Crystal record: Nb4WCr3N4 (Amm2)

The starting structure is that of NbCrN (P4/nmm), with 1/4 of the Cr replaced by W in one ordered arrangement.

How was it computed?
We optimised the atoms and lattice with plane-wave r2SCAN in our DFT code, keeping the symmetry. For comparison we relaxed it with the hybrid HSE06 (our DFT code) and PBEsol (our DFT code).

Computing times, on virtual CPUs of a shared AMD EPYC server
Method | k-points | One run
r2SCAN (our DFT code) | 11×6×6 | 2.2 min on 1 CPU
r2SCAN (VASP) | 11×6×6 | not given
PBEsol (our DFT code) | 11×6×6 | 82 s on 1 CPU
mBEEF (VASP) | 11×6×6 | not given
r2SCAN+rVV10 (our DFT code) | 11×6×6 | 82 s on 1 CPU
HSE12 (our DFT code) | 10×6×6 | 4.6 min on 8 CPUs
HSE06 (our DFT code) | 10×6×6 | 2.6 min on 8 CPUs
PBEsol+DMFT (w2dynamics) | 12×6×6 | not given
One run is the wall time to compute the 12-atom cell from scratch, at fixed geometry with those k-points, plus any analysis of its bands, orbitals and charges, which differs between methods. DMFT's k-points and times are for primitive cells, which can have fewer atoms, and one run covers its bands and all the iterations of its loop.

The properties listed below are for a state with no moment on Cr. HSE06 tends to make a metal's bands too wide and its moments too large, so a GGA is often nearer to measurement. The density of states is a broadened average over interpolated bands, and can be 20% or more from the value at the Fermi level itself. The k-mesh alone can make changes of about 3% in the density of states, so its trend here is hardly resolved.

Where are the atoms?
The crystal is orthorhombic (Amm2). Its primitive cell in POSCAR format:
Nb4WCr3N4
1.0
3.0344 0 0
0 7.4737 -3.03
0 7.4737 3.03
N Cr Nb W
4 3 4 1
Direct
0.5 0.9351 0.9351
0 0.3192 0.8175
0.5 0.4313 0.4313
0 0.8175 0.3192
0 0.4459 0.9622
0.5 0.2938 0.2938
0 0.9622 0.4459
0 0.6598 0.1679
0.5 0.5881 0.5881
0 0.1679 0.6598
0.5 0.0877 0.0877
0.5 0.7915 0.7915

What does the calculation predict?
Property | Method and value
Formation energy (eV/atom) | r2SCAN gives −0.816, HSE06 gives −0.602, PBEsol gives −0.886
Volume per atom (Å³) | r2SCAN gives 11.45, HSE06 gives 11.25, PBEsol gives 11.25
Bulk modulus (GPa) | PBEsol gives 311
Density of states within 0.4 eV of E_F (states/eV per atom) | r2SCAN gives 0.35, HSE06 gives 0.27, PBEsol gives 0.38

It has no band gap in r2SCAN, and the states at the Fermi level are mainly Cr d and Nb d. It has none in HSE12 or HSE06 either. Dynamical mean-field theory (PBEsol+DMFT in w2dynamics; U = 5.7 eV and J = 0.7 eV on Cr d; U = 3.1 eV and J = 0.48 eV on Nb d; a static U of 6 eV on N p) describes the paramagnet at 600 K. Such results depend on U and J, and some true Mott insulators stay metals. The paramagnet is a Fermi liquid. It has a mass enhancement of 1.2 and no large unscreened d moment.

What is known of its stability?
At 0 K, PBEsol finds no imaginary vibration at the zone centre.